Relaxed structures: CdP2

In CdP2, one P atom in 16 (site 2 of 2) was replaced by Sn, Te or Pb. All runs used one cell of 24 atoms, in which the atoms and the lattice relaxed.

Sn substituting for P (site 2 of 2) in CdP2 (Pna21), 1 in 16, relaxed in r2SCAN (our DFT code):
24
Lattice="0.0261 5.443 5.2433 -0.0025 -5.4928 5.2949 10.0516 0.0262 0.0223" pbc="T T T"
P 3.893 0.35 0.852
P 9.972 -1.505 1.92
P 4.948 -1.259 1.855
Cd 8.5 0.559 2.647
Cd 3.762 2.211 2.64
P 6.245 -0.383 3.426
P 1.19 -2.454 3.457
Sn 1.311 3.181 3.495
P 5.073 -4.271 4.481
P 0.016 -3.985 4.488
P 5.167 1.162 4.516
P 9.993 1.398 4.553
Cd 6.563 -2.238 5.197
Cd 1.505 -0.563 5.225
Cd 6.579 3.264 5.266
Cd 1.554 5.129 5.505
P 8.784 -3.081 6.093
P 3.847 0.261 6.057
P 8.839 2.396 6.131
P 9.882 -1.437 6.987
P 5.058 -1.243 7.068
Cd 8.495 0.563 7.91
Cd 3.5 2.109 7.879
P 6.256 -0.372 8.721

Sn substituting for P (site 2 of 2) in CdP2 (Pna21), 1 in 16, relaxed in PBEsol (our DFT code):
24
Lattice="0.0329 5.3942 5.1985 -0.0013 -5.4432 5.2492 9.9754 0.0313 0.0299" pbc="T T T"
P 3.857 0.362 0.86
P 4.913 -1.262 1.841
P 9.896 -1.474 1.903
Cd 8.436 0.555 2.626
Cd 3.734 2.196 2.628
P 1.193 -2.423 3.43
P 6.213 -0.386 3.406
Sn 1.306 3.167 3.47
P 5.034 -4.215 4.439
P 0.017 -3.965 4.444
P 5.131 1.169 4.481
P 9.924 1.372 4.511
Cd 6.515 -2.219 5.155
Cd 1.51 -0.56 5.176
Cd 6.537 3.234 5.226
Cd 1.554 5.093 5.47
P 3.806 0.272 6.015
P 8.706 -3.056 6.054
P 8.767 2.368 6.086
P 9.81 -1.401 6.921
P 5.024 -1.242 7.005
Cd 3.481 2.096 7.816
Cd 8.436 0.563 7.855
P 6.228 -0.377 8.655

Sn substituting for P (site 2 of 2) in CdP2 (Pna21), 1 in 16, relaxed in r2SCAN+SOC (our DFT code):
24
Lattice="0.0269 5.4418 5.2423 -0.0027 -5.491 5.2933 10.0474 0.0271 0.0228" pbc="T T T"
P 3.89 0.351 0.853
P 9.968 -1.503 1.918
P 4.946 -1.258 1.855
Cd 8.497 0.559 2.646
Cd 3.76 2.211 2.639
P 6.243 -0.382 3.426
P 1.189 -2.452 3.456
Sn 1.311 3.178 3.494
P 5.07 -4.268 4.48
P 0.016 -3.984 4.487
P 5.165 1.164 4.515
P 9.989 1.397 4.553
Cd 6.56 -2.236 5.196
Cd 1.506 -0.563 5.224
Cd 6.577 3.263 5.266
Cd 1.554 5.125 5.501
P 8.78 -3.079 6.092
P 3.846 0.263 6.056
P 8.835 2.396 6.131
P 9.878 -1.435 6.986
P 5.056 -1.242 7.067
Cd 8.493 0.564 7.91
Cd 3.5 2.111 7.877
P 6.254 -0.371 8.72

Sn substituting for P (site 2 of 2) in CdP2 (Pna21), 1 in 16, relaxed in LDA (CP2K):
24
Lattice="0.0348 5.354 5.1577 -0.0028 -5.4058 5.2114 9.9308 0.0344 0.0302" pbc="T T T"
P 3.835 0.362 0.852
P 4.892 -1.255 1.822
P 9.854 -1.454 1.885
Cd 8.388 0.55 2.606
Cd 3.691 2.188 2.615
P 1.185 -2.4 3.407
P 6.184 -0.385 3.381
Sn 1.291 3.133 3.44
P 5.009 -4.18 4.407
P 0.017 -3.938 4.415
P 5.104 1.167 4.441
P 9.884 1.363 4.47
Cd 6.494 -2.208 5.12
Cd 1.516 -0.549 5.141
Cd 6.519 3.205 5.184
Cd 1.557 5.038 5.403
P 8.674 -3.028 6.017
P 3.794 0.274 5.973
P 8.734 2.348 6.041
P 9.779 -1.383 6.881
P 5 -1.241 6.953
Cd 8.391 0.56 7.804
Cd 3.461 2.09 7.759
P 6.199 -0.379 8.591

Te substituting for P (site 2 of 2) in CdP2 (Pna21), 1 in 16, relaxed in r2SCAN (our DFT code):
24
Lattice="0.0012 5.4264 5.266 -0.0074 -5.4869 5.328 10.0479 0.0079 -0.0059" pbc="T T T"
P 3.855 0.353 0.826
P 4.939 -1.24 1.84
P 9.977 -1.497 1.903
Cd 8.515 0.579 2.649
Cd 3.757 2.2 2.624
P 6.24 -0.373 3.415
P 1.189 -2.485 3.456
Te 1.175 3.002 3.451
P 5.056 -4.254 4.508
P 0.028 -4 4.531
P 5.161 1.173 4.509
P 9.919 1.215 4.75
Cd 6.565 -2.216 5.211
Cd 1.658 -0.685 5.232
Cd 6.545 3.28 5.277
Cd 1.515 5.014 5.468
P 8.798 -3.063 6.09
P 3.866 0.287 6.079
P 8.77 2.401 6.204
P 9.84 -1.322 6.848
P 5.044 -1.243 7.092
Cd 3.493 2.116 7.908
Cd 8.438 0.568 7.981
P 6.213 -0.37 8.766

Te substituting for P (site 2 of 2) in CdP2 (Pna21), 1 in 16, relaxed in PBEsol (our DFT code):
24
Lattice="0.0061 5.3722 5.2238 -0.0109 -5.42 5.2727 9.9794 0.0157 -0.0045" pbc="T T T"
P 3.816 0.364 0.821
P 4.907 -1.234 1.818
P 9.906 -1.452 1.869
Cd 8.454 0.583 2.622
Cd 3.706 2.187 2.603
P 1.186 -2.446 3.418
P 6.21 -0.364 3.385
Te 1.147 2.964 3.421
P 5.021 -4.177 4.457
P 0.025 -3.963 4.492
P 5.123 1.192 4.459
P 9.841 1.165 4.714
Cd 6.522 -2.179 5.164
Cd 1.683 -0.683 5.175
Cd 6.506 3.249 5.236
Cd 1.522 4.952 5.406
P 8.73 -3.009 6.046
P 3.834 0.313 6.032
P 8.701 2.375 6.156
P 9.789 -1.257 6.778
P 5.012 -1.231 7.023
Cd 3.47 2.113 7.843
Cd 8.382 0.58 7.931
P 6.184 -0.361 8.692

Te substituting for P (site 2 of 2) in CdP2 (Pna21), 1 in 16, relaxed in r2SCAN+SOC (our DFT code):
24
Lattice="0.0008 5.4245 5.264 -0.0072 -5.4852 5.3262 10.0465 0.0074 -0.0061" pbc="T T T"
P 3.854 0.351 0.825
P 4.939 -1.242 1.839
P 9.974 -1.496 1.902
Cd 8.514 0.58 2.648
Cd 3.757 2.197 2.623
P 6.241 -0.374 3.414
P 1.189 -2.483 3.455
Te 1.179 3.002 3.452
P 5.056 -4.254 4.506
P 0.028 -3.999 4.529
P 5.161 1.172 4.506
P 9.916 1.213 4.749
Cd 6.564 -2.216 5.209
Cd 1.657 -0.685 5.231
Cd 6.545 3.278 5.275
Cd 1.513 5.015 5.468
P 8.796 -3.062 6.088
P 3.865 0.286 6.076
P 8.768 2.4 6.2
P 9.836 -1.32 6.843
P 5.043 -1.244 7.09
Cd 3.492 2.115 7.905
Cd 8.436 0.567 7.978
P 6.212 -0.371 8.762

Te substituting for P (site 2 of 2) in CdP2 (Pna21), 1 in 16, relaxed in LDA (CP2K):
24
Lattice="0.0084 5.3366 5.1903 -0.0118 -5.3866 5.2416 9.9406 0.0186 -0.0031" pbc="T T T"
P 3.804 0.364 0.818
P 4.891 -1.232 1.804
P 9.867 -1.434 1.86
Cd 8.406 0.578 2.605
Cd 3.692 2.178 2.586
P 1.178 -2.426 3.401
P 6.184 -0.369 3.367
Te 1.162 2.955 3.402
P 4.996 -4.149 4.428
P 5.104 1.186 4.431
P 0.022 -3.942 4.464
P 9.799 1.16 4.677
Cd 6.503 -2.176 5.132
Cd 1.675 -0.669 5.145
Cd 6.492 3.223 5.202
Cd 1.523 4.922 5.373
P 8.698 -2.992 6.013
P 3.822 0.312 5.997
P 8.672 2.36 6.121
P 9.75 -1.248 6.743
P 4.999 -1.227 6.977
Cd 3.45 2.104 7.795
Cd 8.343 0.576 7.887
P 6.16 -0.363 8.641

Pb substituting for P (site 2 of 2) in CdP2 (Pna21), 1 in 16, relaxed in r2SCAN (our DFT code):
24
Lattice="0 5.4555 5.2617 0.0086 -5.5048 5.3129 10.0557 -0.0076 0.0081" pbc="T T T"
Cd 1.479 -0.211 0.396
P 3.908 0.302 0.837
P 4.958 -1.306 1.849
P 9.953 -1.549 1.941
Cd 3.835 2.153 2.599
Cd 8.499 0.548 2.667
P 6.243 -0.421 3.429
P 1.188 -2.469 3.471
Pb 1.402 3.295 3.534
P 5.074 -4.32 4.47
P 10.056 -4.001 4.513
P 5.166 1.123 4.529
P 9.999 1.397 4.553
Cd 6.562 -2.279 5.193
Cd 1.461 -0.561 5.226
Cd 6.572 3.245 5.271
P 8.775 -3.12 6.103
P 3.828 0.23 6.06
P 8.828 2.364 6.13
P 9.853 -1.459 6.97
P 5.056 -1.265 7.064
Cd 8.477 0.524 7.904
Cd 3.466 2.079 7.889
P 6.239 -0.403 8.734

Pb substituting for P (site 2 of 2) in CdP2 (Pna21), 1 in 16, relaxed in PBEsol (our DFT code):
24
Lattice="0.0019 5.4066 5.2158 0.0102 -5.455 5.266 9.9803 -0.0074 0.0114" pbc="T T T"
Cd 1.469 -0.197 0.407
P 3.874 0.304 0.836
P 4.925 -1.316 1.831
P 9.875 -1.521 1.925
Cd 8.433 0.541 2.644
Cd 3.802 2.13 2.583
P 1.192 -2.437 3.444
P 6.211 -0.428 3.406
Pb 1.396 3.285 3.506
P 5.037 -4.268 4.423
P 9.979 -3.978 4.474
P 5.129 1.124 4.49
P 9.932 1.373 4.504
Cd 6.512 -2.264 5.149
Cd 1.465 -0.555 5.173
Cd 6.526 3.211 5.226
P 3.784 0.238 6.015
P 8.697 -3.096 6.06
P 8.754 2.332 6.079
P 9.781 -1.424 6.9
P 5.019 -1.268 6.996
Cd 8.413 0.522 7.845
Cd 3.44 2.062 7.824
P 6.209 -0.412 8.663

Pb substituting for P (site 2 of 2) in CdP2 (Pna21), 1 in 16, relaxed in r2SCAN+SOC (our DFT code):
24
Lattice="-0.0005 5.4526 5.2603 0.0059 -5.5006 5.3102 10.0516 -0.0056 0.0051" pbc="T T T"
Cd 1.481 -0.228 0.377
P 3.902 0.305 0.834
P 4.955 -1.301 1.846
P 9.951 -1.543 1.935
Cd 3.826 2.157 2.596
Cd 8.495 0.549 2.663
P 6.239 -0.415 3.427
P 1.188 -2.466 3.47
Pb 1.394 3.274 3.527
P 5.069 -4.313 4.469
P 10.053 -3.997 4.508
P 5.162 1.129 4.523
P 9.99 1.391 4.556
Cd 6.557 -2.273 5.192
Cd 1.468 -0.563 5.227
Cd 6.567 3.247 5.269
P 8.771 -3.116 6.097
P 3.826 0.237 6.058
P 8.82 2.367 6.129
P 9.847 -1.454 6.962
P 5.051 -1.26 7.062
Cd 8.472 0.527 7.904
Cd 3.464 2.083 7.886
P 6.235 -0.398 8.731

Pb substituting for P (site 2 of 2) in CdP2 (Pna21), 1 in 16, relaxed in LDA (CP2K):
24
Lattice="0.01 5.3622 5.1707 0.0041 -5.4138 5.2243 9.9327 0.0058 0.0133" pbc="T T T"
Cd 1.483 -0.241 0.343
P 3.849 0.322 0.834
P 4.9 -1.295 1.813
P 9.835 -1.489 1.898
Cd 8.385 0.54 2.616
Cd 3.733 2.141 2.578
P 1.184 -2.411 3.418
P 6.18 -0.416 3.379
Pb 1.36 3.217 3.474
P 5.01 -4.218 4.394
P 9.934 -3.935 4.443
P 5.098 1.135 4.444
P 9.885 1.361 4.465
Cd 6.49 -2.24 5.113
Cd 1.482 -0.548 5.138
Cd 6.506 3.185 5.181
P 8.666 -3.055 6.021
P 3.774 0.25 5.971
P 8.719 2.32 6.035
P 9.757 -1.399 6.863
P 4.993 -1.26 6.944
Cd 8.371 0.528 7.795
Cd 3.427 2.064 7.764
P 6.181 -0.406 8.596
